Relaxed structures: Fe2CoNi

In Fe2CoNi, every Co atom was replaced by Mn, Ru, Ir or Pt. Each began in the structure of Fe2CoNi, and the atoms and the lattice relaxed within its symmetry.

Fe2CoNi (P2/m), spin-polarized, relaxed in PBEsol (VASP):
{"group": "P2/m", "cell": {"a": 4.306, "b": 2.459, "c": 4.319, "beta": 109.96}, "sites": [["Co", "1e", 0.5, 0.5, 0], ["Fe", "1a", 0, 0, 0], ["Fe", "1f", 0, 0.5, 0.5], ["Ni", "1g", 0.5, 0, 0.5]]}

Fe2CoNi (P2/m), spin-polarized, relaxed in LDA (SIESTA):
{"group": "P2/m", "cell": {"a": 4.214, "b": 2.413, "c": 4.238, "beta": 109.55}, "sites": [["Co", "1f", 0, 0.5, 0.5], ["Fe", "1a", 0, 0, 0], ["Fe", "1e", 0.5, 0.5, 0], ["Ni", "1g", 0.5, 0, 0.5]]}

Fe2MnNi (P2/m), spin-polarized, relaxed in PBEsol (VASP) (doubtful):
{"group": "P2/m", "cell": {"a": 4.261, "b": 2.432, "c": 4.273, "beta": 110.31}, "sites": [["Fe", "1a", 0, 0, 0], ["Fe", "1f", 0, 0.5, 0.5], ["Mn", "1e", 0.5, 0.5, 0], ["Ni", "1g", 0.5, 0, 0.5]]}

Fe2MnNi (P2/m), spin-polarized, relaxed in LDA (SIESTA) (doubtful):
{"group": "P2/m", "cell": {"a": 4.2, "b": 2.396, "c": 4.217, "beta": 110.47}, "sites": [["Fe", "1a", 0, 0, 0], ["Fe", "1f", 0, 0.5, 0.5], ["Mn", "1e", 0.5, 0.5, 0], ["Ni", "1g", 0.5, 0, 0.5]]}

Fe2IrNi (P2/m), spin-polarized, not the ground state, relaxed in LDA (SIESTA):
{"group": "P2/m", "cell": {"a": 4.282, "b": 2.57, "c": 4.33, "beta": 108.51}, "sites": [["Fe", "1a", 0, 0, 0], ["Fe", "1e", 0.5, 0.5, 0], ["Ir", "1f", 0, 0.5, 0.5], ["Ni", "1g", 0.5, 0, 0.5]]}

Fe2PtNi (P2/m), spin-polarized, relaxed in PBEsol (VASP):
{"group": "P2/m", "cell": {"a": 4.399, "b": 2.621, "c": 4.461, "beta": 108.36}, "sites": [["Fe", "1a", 0, 0, 0], ["Fe", "1e", 0.5, 0.5, 0], ["Ni", "1g", 0.5, 0, 0.5], ["Pt", "1f", 0, 0.5, 0.5]]}

Fe2PtNi (P2/m), spin-polarized, relaxed in LDA (SIESTA):
{"group": "P2/m", "cell": {"a": 4.347, "b": 2.596, "c": 4.411, "beta": 108.4}, "sites": [["Fe", "1a", 0, 0, 0], ["Fe", "1e", 0.5, 0.5, 0], ["Ni", "1g", 0.5, 0, 0.5], ["Pt", "1f", 0, 0.5, 0.5]]}

Fe2RuNi (P2/m), held on the lattice of Fe2CoNi, spin-polarized, relaxed in PBEsol (VASP):
{"group": "P2/m", "cell": {"a": 4.307, "b": 2.459, "c": 4.32, "beta": 109.97}, "sites": [["Fe", "1a", 0, 0, 0], ["Fe", "1f", 0, 0.5, 0.5], ["Ni", "1g", 0.5, 0, 0.5], ["Ru", "1e", 0.5, 0.5, 0]]}

Fe2RuNi (P2/m), held on the lattice of Fe2CoNi, spin-polarized, relaxed in LDA (SIESTA) (doubtful):
{"group": "P2/m", "cell": {"a": 4.215, "b": 2.414, "c": 4.239, "beta": 109.58}, "sites": [["Fe", "1a", 0, 0, 0], ["Fe", "1e", 0.5, 0.5, 0], ["Ni", "1g", 0.5, 0, 0.5], ["Ru", "1f", 0, 0.5, 0.5]]}
